Relaxed structures: TaMoRh3Co3

One point defect at a time was put into TaMoRh3Co3: Rh-on-Co antisite; Co-on-Rh antisite; H interstitial. The perfect cell has 24 atoms. Its lattice was held, and the atoms relaxed.

TaMoRh3Co3 (P-6m2), spin-polarized, relaxed in PBEsol:
{"group": "P-6m2", "cell": {"a": 5.317, "c": 4.187}, "sites": [["Co", "3k", 0.1643, 0.3286, 0.5], ["Mo", "1a", 0, 0, 0], ["Rh", "3j", 0.0118, 0.5059, 0], ["Ta", "1f", "2/3", "1/3", 0.5]]}

A neutral Rh-on-Co antisite in TaMoRh3Co3 (P-6m2), 24-atom cell, spin-polarized, relaxed in PBEsol:
24
Lattice="2.6585 -4.6047 4.1867 2.6585 4.6047 4.1867 -5.317 0 4.1867" pbc="T T T"
Co -0.008 -1.516 2.095
Co 1.305 0.749 2.089
Co -1.309 0.761 2.085
Mo 0.02 -0.012 4.144
Rh -1.288 -2.326 4.187
Rh 1.279 -2.332 4.189
Mo -5.315 -0.001 4.187
Rh 2.642 0.046 4.219
Rh -2.676 0.05 4.156
Rh 1.373 2.274 4.192
Ta -2.675 -1.559 6.284
Co 0.009 -1.528 6.274
Ta 2.667 -1.54 6.28
Rh -1.315 0.759 6.28
Co 1.328 0.756 6.286
Ta 0.012 3.096 6.276
Rh 1.281 -2.311 8.341
Rh -1.283 -2.326 8.368
Mo 0.02 -0.011 8.416
Rh 2.659 0.058 8.371
Rh -1.382 2.293 8.404
Co 0.003 -1.504 10.471
Co -1.314 0.753 10.475
Co 1.309 0.765 10.465

A neutral Rh-on-Co antisite in TaMoRh3Co3 (P-6m2), 24-atom cell, spin-polarized, relaxed in r2SCAN (doubtful):
24
Lattice="2.6716 -4.6274 4.2703 2.6716 4.6274 4.2703 -5.3432 0 4.2703" pbc="T T T"
Co -0.003 -1.536 2.132
Co -1.319 0.767 2.13
Co 1.317 0.756 2.133
Rh -2.691 0.043 4.245
Mo 0.013 -0.01 4.24
Mo 2.669 -4.626 4.27
Rh -1.303 -2.333 4.27
Rh 1.295 -2.338 4.268
Rh 2.65 0.039 4.292
Rh 1.363 2.296 4.276
Ta -2.686 -1.566 6.407
Co 0.019 -1.554 6.407
Ta 2.677 -1.546 6.405
Rh -1.323 0.764 6.405
Co 1.355 0.76 6.404
Ta 0.013 3.11 6.404
Rh -1.307 -2.329 8.535
Rh 1.292 -2.314 8.519
Rh 2.672 0.048 8.543
Mo 0.015 -0.007 8.571
Rh -1.383 2.308 8.566
Co 0.004 -1.518 10.678
Co -1.324 0.759 10.681
Co 1.328 0.771 10.679

A neutral Co-on-Rh antisite in TaMoRh3Co3 (P-6m2), 24-atom cell, spin-polarized, relaxed in PBEsol:
24
Lattice="2.6585 -4.6047 4.1867 2.6585 4.6047 4.1867 -5.317 0 4.1867" pbc="T T T"
Co 0.005 -1.505 2.095
Co -1.314 0.759 2.098
Rh 1.298 -2.332 4.186
Mo -0.002 0.001 4.187
Rh -2.678 0.081 4.191
Rh 1.376 2.275 4.19
Co -1.343 -3.823 6.3
Ta 2.683 -1.555 6.261
Ta -2.629 -1.547 6.298
Co -0.017 -1.533 6.298
Co 1.306 0.748 6.279
Co -3.998 0.782 6.262
Co -1.314 0.759 6.275
Ta -0.005 3.073 6.28
Mo -2.64 -4.571 8.371
Co -1.273 -2.335 8.373
Rh 1.249 -2.325 8.369
Rh -2.648 0.042 8.374
Mo -0.02 -0.033 8.375
Rh 2.656 0.05 8.368
Rh -1.373 2.279 8.378
Rh 1.376 2.275 8.37
Co -0.019 -1.53 10.447
Co -1.312 0.757 10.467

A neutral Co-on-Rh antisite in TaMoRh3Co3 (P-6m2), 24-atom cell, spin-polarized, relaxed in r2SCAN (doubtful):
24
Lattice="2.6716 -4.6274 4.2703 2.6716 4.6274 4.2703 -5.3432 0 4.2703" pbc="T T T"
Co 0.006 -1.53 2.136
Co -1.333 0.767 2.147
Rh -1.296 -2.332 4.268
Rh 1.324 -2.344 4.273
Mo 0.005 -0.003 4.27
Rh -2.692 0.067 4.274
Rh 1.372 2.288 4.273
Co -1.347 -3.835 6.423
Ta 2.688 -1.558 6.396
Ta -2.65 -1.549 6.415
Co -0.019 -1.545 6.42
Co -4.015 0.789 6.391
Co -1.331 0.771 6.393
Co 1.328 0.76 6.404
Ta -0.01 3.091 6.405
Mo -2.653 -4.601 8.538
Co -1.292 -2.339 8.541
Rh 1.267 -2.33 8.537
Rh -2.651 0.025 8.538
Mo -0.013 -0.029 8.543
Rh 2.672 0.04 8.54
Rh -1.37 2.293 8.541
Co -0.024 -1.543 10.658
Co -1.326 0.766 10.676

A neutral H interstitial in TaMoRh3Co3 (P-6m2), 24-atom cell, spin-polarized, relaxed in PBEsol:
{"group": "R3", "cell": {"a": 9.209, "c": 12.56}, "sites": [["Co", "9b", 0.0001, 0.831, 0.1584], ["Co", "9b", 0.1586, 0.6668, 0.4912], ["Co", "9b", 0.1649, 0.6667, 0.1583], ["H", "3a", 0, 0, 0.8654], ["Mo", "9b", 0.0003, 0.6658, 0.9916], ["Rh", "9b", 0.0001, 0.162, 0.9925], ["Rh", "9b", 0.0002, 0.1611, 0.6579], ["Rh", "9b", 0.1609, 0.0002, 0.3248], ["Ta", "9b", 0.0018, 0.3335, 0.1582]]}

A neutral H interstitial in TaMoRh3Co3 (P-6m2), 24-atom cell, spin-polarized, relaxed in r2SCAN (doubtful):
{"group": "R3", "cell": {"a": 9.255, "c": 12.811}, "sites": [["Co", "9b", 0.0001, 0.8324, 0.8384], ["Co", "9b", 0.1613, 0.6667, 0.8378], ["Co", "9b", 0.1651, 0.6668, 0.1714], ["H", "3a", 0, 0, 0.2185], ["Mo", "9b", 0.0004, 0.6653, 0.3385], ["Rh", "9b", 0, 0.1634, 0.3388], ["Rh", "9b", 0.0001, 0.1624, 0.0049], ["Rh", "9b", 0.162, 0.0002, 0.6713], ["Ta", "9b", 0.0023, 0.3336, 0.5046]]}
